Cubic K2SbNbO6 from first principles

This crystal was derived from K2TaNbO6 (Fm-3m; itself made from KTaO3 by substitution) by replacing Ta by Sb.

How was it computed?
PBE: plane-wave DFT (Quantum ESPRESSO), gave the structure
MACE-MPA-0: machine-learned potential, relaxed for itself
SCAN: meta-GGA DFT (VASP), at the PBE geometry

Computing times, on virtual CPUs of a shared server
Method | k-points | One run
PBE (Quantum ESPRESSO) | 5×5×5 | 3.9 min on 1 CPU
SCAN (VASP) | 5×5×5 | not given
MACE-MPA-0 | n/a | under 1 s on 1 CPU
One run is the wall time to compute the 10-atom cell from scratch, at fixed geometry with those k-points, plus any analysis of its bands, orbitals and charges, which differs between methods.

Where are the atoms?
data_K2SbNbO6
_symmetry_space_group_name_H-M 'Fm-3m'
_symmetry_Int_Tables_number 225
_cell_length_a 8.046
_cell_length_b 8.046
_cell_length_c 8.046
_cell_angle_alpha 90
_cell_angle_beta 90
_cell_angle_gamma 90
loop_
_atom_site_label
_atom_site_fract_x
_atom_site_fract_y
_atom_site_fract_z
O1 0 0 0.2488
K1 0.25 0.25 0.25
Nb1 0 0 0
Sb1 0 0 0.5

Nb has 6 O at 2.00 Å; Sb has 6 O at 2.02 Å.

What is known of its stability?
At 0 K, MACE-MPA-0 finds no imaginary vibration in a supercell of 80 atoms.

What does the calculation predict?
Property | Method and value
Band gap (eV) | PBE gives 2.00, SCAN gives 2.32
Formation energy (eV/atom) | PBE gives −2.007
Volume per atom (Å³) | PBE gives 13.02, MACE-MPA-0 gives 13.11
Bulk modulus (GPa) | MACE-MPA-0 gives 149

In PBE the gap is nearly direct; the valence edge is mainly O p; the conduction edge is mainly Sb s and Nb d.